Relaxed structures: SnSeS

The outermost plane of S on both faces of a (110) film of SnSeS was replaced by O or Te. The film has 18 atoms in its cell. They relaxed, at the in-plane lattice that an earlier step gave it.

A (110) film of SnSeS, about 8 Å thick ({100} on the underlying cubic axes), relaxed in PBEsol:
18
Lattice="7.4818 -0.0001 0 -0.0676 7.4815 0 0 0 18.4527" pbc="T T F"
Se 5.467 3.78 6.248
S 1.886 3.733 6.445
Se 1.856 0.005 6.48
S 5.366 0.026 6.665
Sn 3.645 2.03 6.806
Sn 3.599 5.48 6.833
Se 7.394 2.038 8.994
S 7.332 5.773 9.145
Sn 1.781 0.088 9.226
Sn 5.522 0.088 9.226
S 3.645 1.885 9.308
Se 3.583 5.62 9.459
Sn 7.378 2.178 11.619
Sn 7.332 5.628 11.646
S 5.679 0.15 11.788
Se 1.706 0.172 11.973
S 1.609 3.925 12.007
Se 5.51 3.878 12.204

A (110) film of SnSeS, about 8 Å thick ({100} on the underlying cubic axes), with O for the outermost S, relaxed in PBEsol:
18
Lattice="7.4818 -0.0001 0 -0.0676 7.4815 0 0 0 18.9584" pbc="T T F"
Se 5.433 3.773 6.344
Se 1.852 0 6.733
S 5.323 0.015 6.965
O 2.367 3.725 7.017
Sn 3.612 2.105 7.097
Sn 3.565 5.379 7.135
Se 7.418 2.043 9.211
S 7.341 5.771 9.373
Sn 1.781 0.088 9.479
Sn 5.522 0.088 9.479
S 3.636 1.887 9.586
Se 3.559 5.615 9.747
Sn 7.412 2.279 11.824
O 1.128 3.934 11.941
Sn 7.364 5.553 11.862
S 5.721 0.162 11.994
Se 1.711 0.177 12.225
Se 5.544 3.885 12.615

A (110) film of SnSeS, about 8 Å thick ({100} on the underlying cubic axes), with Te for the outermost S, relaxed in PBEsol:
18
Lattice="7.4818 -0.0001 0 -0.0676 7.4815 0 0 0 18.9584" pbc="T T F"
Te 1.729 3.549 6.18
Se 5.589 3.922 6.668
Se 1.775 7.425 6.782
S 5.43 0.053 6.872
Sn 3.827 1.985 7.007
Sn 3.58 5.51 7.044
Se 7.399 2.048 9.276
Sn 1.781 0.088 9.479
Sn 5.522 0.088 9.479
S 3.673 1.891 9.508
S 7.304 5.767 9.451
Se 3.578 5.61 9.682
Sn 7.397 2.148 11.915
Sn 7.15 5.673 11.951
S 5.615 0.124 12.086
Se 1.72 0.233 12.176
Se 5.388 3.736 12.291
Te 1.766 4.11 12.779
